Relaxed structures: CdHgS2

Films of CdHgS2 with (110) faces were cut to different thicknesses. Each has the bulk's composition, and bare surfaces. The in-plane lattice was held at the bulk's, and all atoms relaxed.

CdHgS2 (I-42d), relaxed in HSE06:
{"group": "I-42d", "cell": {"a": 5.9, "c": 11.824}, "sites": [["Cd", "4b", 0, 0, 0.5], ["Hg", "4a", 0, 0, 0], ["S", "8d", 0.2476, 0.75, 0.625]]}

The (110) surface of CdHgS2 (I-42d), 4.1 Å film, relaxed in HSE06:
8
Lattice="7.238 -0.0031 0 -2.4211 6.8211 0 0 0 15.0941" pbc="T T F"
S 0.982 4.395 6.335
S 5.911 0.965 6.358
Hg -1.094 3.287 7.208
Cd 1.421 6.696 7.163
Hg 2.525 3.286 7.886
Cd -2.198 6.697 7.931
S 2.292 0.966 8.736
S 4.601 4.393 8.759

The (110) surface of CdHgS2 (I-42d), 4.1 Å film, relaxed in PBEsol:
8
Lattice="7.1719 -0.0084 0 -2.4041 6.7569 0 0 0 15.0941" pbc="T T F"
S 5.855 0.949 6.346
S 0.969 4.354 6.315
Hg -1.087 3.259 7.225
Cd 1.404 6.627 7.183
Hg 2.498 3.255 7.869
Cd -2.181 6.631 7.911
S 2.27 0.953 8.748
S 4.555 4.35 8.779

The (110) surface of CdHgS2 (I-42d), 4.1 Å film, relaxed in r2SCAN:
8
Lattice="7.2349 -0.0057 0 -2.4226 6.8172 0 0 0 15.0941" pbc="T T F"
S 5.932 0.96 6.345
S 0.956 4.402 6.313
Hg -1.124 3.28 7.238
Cd 1.446 6.686 7.171
Hg 2.494 3.278 7.856
Cd -2.172 6.689 7.923
S 2.315 0.963 8.749
S 4.573 4.399 8.781

The (110) surface of CdHgS2 (I-42d), 6.2 Å film, relaxed in HSE06:
12
Lattice="7.238 -0.0031 0 -2.4211 6.8211 0 0 0 17.1617" pbc="T T F"
S 5.967 0.825 6.397
S 1.176 4.345 6.364
Hg -0.936 3.203 6.808
Cd 1.308 6.753 6.924
S 4.68 4.352 8.5
Cd 7.11 0.087 8.581
Hg 2.211 3.549 8.581
S 2.278 0.953 8.662
Cd -1.111 3.329 10.238
Hg 1.485 6.63 10.354
S 6.033 0.918 10.765
S 1.114 4.258 10.797

The (110) surface of CdHgS2 (I-42d), 6.2 Å film, relaxed in PBEsol:
12
Lattice="7.1719 -0.0084 0 -2.4041 6.7569 0 0 0 17.1617" pbc="T T F"
S 5.931 0.801 6.395
S 1.168 4.288 6.352
Hg -0.947 3.178 6.875
Cd 1.317 6.665 6.967
S 4.619 4.314 8.515
Cd 7.027 0.094 8.581
S 2.245 0.954 8.646
Hg 2.15 3.54 8.581
Cd -1.075 3.28 10.195
Hg 1.456 6.58 10.287
S 5.994 0.891 10.767
S 1.116 4.215 10.809

The (110) surface of CdHgS2 (I-42d), 6.2 Å film, relaxed in r2SCAN (doubtful: this method may have relaxed the cell to another structure than the given one):
12
Lattice="7.2349 -0.0057 0 -2.4226 6.8172 0 0 0 17.1617" pbc="T T F"
S 5.891 0.78 6.397
S 1.204 4.441 6.355
Hg -0.744 3.086 6.66
Cd 3.637 0.002 7.073
S 4.646 4.38 8.343
Cd 7.095 0.093 8.581
Hg 2.226 3.533 8.581
S 2.236 0.969 8.819
Cd 6.025 3.383 10.089
Hg 1.655 6.482 10.502
S 6.045 0.999 10.765
S 1.029 4.193 10.807

The (110) surface of CdHgS2 (I-42d), 8.3 Å film, relaxed in HSE06:
16
Lattice="7.238 -0.0031 0 -2.4211 6.8211 0 0 0 19.2292" pbc="T T F"
S 1.117 4.361 6.286
S 5.962 0.851 6.367
Hg -0.965 3.215 6.973
Cd 1.373 6.706 7.064
Hg 2.389 3.424 8.208
Cd 7.174 0.044 8.42
S 4.744 4.318 8.648
S 2.302 0.942 8.722
S 1.092 4.352 10.507
S 5.955 0.907 10.582
Cd 5.963 3.454 10.809
Hg 3.6 0.013 11.022
Cd 2.583 3.295 12.165
Hg -2.176 6.626 12.256
S 2.328 0.951 12.943
S 4.752 4.261 12.862

The (110) surface of CdHgS2 (I-42d), 8.3 Å film, relaxed in PBEsol:
16
Lattice="7.1719 -0.0084 0 -2.4041 6.7569 0 0 0 19.2292" pbc="T T F"
S 1.104 4.322 6.292
S 5.915 0.825 6.377
Hg -0.952 3.176 7.033
Cd 1.373 6.627 7.132
Hg 2.344 3.41 8.233
Cd 7.106 0.04 8.425
S 4.693 4.277 8.676
S 2.276 0.935 8.751
S 1.074 4.313 10.478
S 5.895 0.899 10.553
Cd 5.904 3.418 10.805
Hg 3.546 0.031 10.996
Cd 2.575 3.249 12.097
Hg -2.154 6.554 12.196
S 2.306 0.943 12.937
S 4.713 4.204 12.852

The (110) surface of CdHgS2 (I-42d), 8.3 Å film, relaxed in r2SCAN:
16
Lattice="7.2349 -0.0057 0 -2.4226 6.8172 0 0 0 19.2292" pbc="T T F"
S 1.1 4.383 6.257
S 5.957 0.836 6.366
Hg -0.958 3.202 7.003
Cd 1.38 6.695 7.134
Hg 2.393 3.406 8.136
Cd 7.178 0.042 8.417
S 4.734 4.317 8.664
S 2.295 0.954 8.763
S 1.084 4.362 10.466
S 5.945 0.908 10.565
Cd 5.966 3.45 10.812
Hg 3.604 -0.002 11.094
Cd 2.591 3.287 12.095
Hg -2.17 6.61 12.226
S 4.745 4.245 12.863
S 2.311 0.974 12.972
